Orthorhombic IrPd from first principles

IrPd was derived from Pd (Fm-3m) by making a 3 + 3 superlattice of Pd and Ir (110) planes.

How was it computed?
VASP relaxed the cell in PBEsol, with PBE PAW potentials (Pd, Ir), a 450 eV cutoff, Gaussian smearing of 0.1 eV. A copy was also relaxed with the machine-learned potential PET-OMAD-S.

Computing times, on virtual CPUs of a shared server
Method | k-points | One run
PBEsol (VASP) | 15×10×5 | 2.1 min on 1 CPU
PET-OMAD-S | n/a | under 1 s on 1 CPU
One run is the wall time to compute the 6-atom cell from scratch, at fixed geometry with those k-points, plus any analysis of its bands, orbitals and charges, which differs between methods.

The plasma energy is the unscreened one, from the bands' slopes on the Fermi surface, which was sampled on a fine grid of its own, and not on the k-mesh. It is not the plasmon's energy, which is shifted by transitions between bands. Among metals that have been measured, Drude fits to optical data mostly come within 10% of such values for simple and noble metals. They are up to about 40% lower for transition metals and their compounds, and lower still for strongly correlated ones. The mean over directions is a root mean square. Spin-orbit coupling can matter with Ir: in tests on metals with 5d elements, it lowered the plasma energy by 5% typically and 17% at most. The product ρλ of resistivity and mean free path follows from the Fermi surface alone, which was sampled on a fine grid of its own, and not on the k-mesh. It assumes one mean free path λ for all electrons, and gives neither ρ nor λ by itself. The smaller it is, the less resistivity a thin film's or wire's surfaces add. As a guide to real films it is rough: among metals that have been measured, fits to resistivity against thickness match it for some, and are larger for most, at times tenfold. The mean over directions is a harmonic one. Spin-orbit coupling can matter with Ir: in tests on W and Pt, it raised ρλ by 10 to 25%.

Where are the atoms?
The crystal is orthorhombic (Pmmm). Its primitive cell in fractional coordinates:
a, b, c = 2.718, 3.841, 8.191 Å; α, β, γ = 90°, 90°, 90°
Ir 0 0 0.0056
Ir 0 0 0.3278
Ir 0.5 0.5 0.1667
Pd 0 0 0.6667
Pd 0.5 0.5 0.4974
Pd 0.5 0.5 0.836

What does the calculation predict?
Method | Formation energy (eV/atom) | Volume per atom (Å³) | Drude plasma energy (mean over directions), in eV | Resistivity times mean free path, ρλ (mean over directions), in 10⁻¹⁶ Ω m²
PBEsol | 0.052 | 14.25 | 6.10 | 5.89
PET-OMAD-S | 0.047 | 14.24 | n/a | n/a

It has no band gap in PBEsol, and the states at the Fermi level are mainly Ir d and Pd d.

What is known of its stability?
At 0 K, PBEsol finds no imaginary vibration at the zone centre. In PBEsol it is unstable against its elements.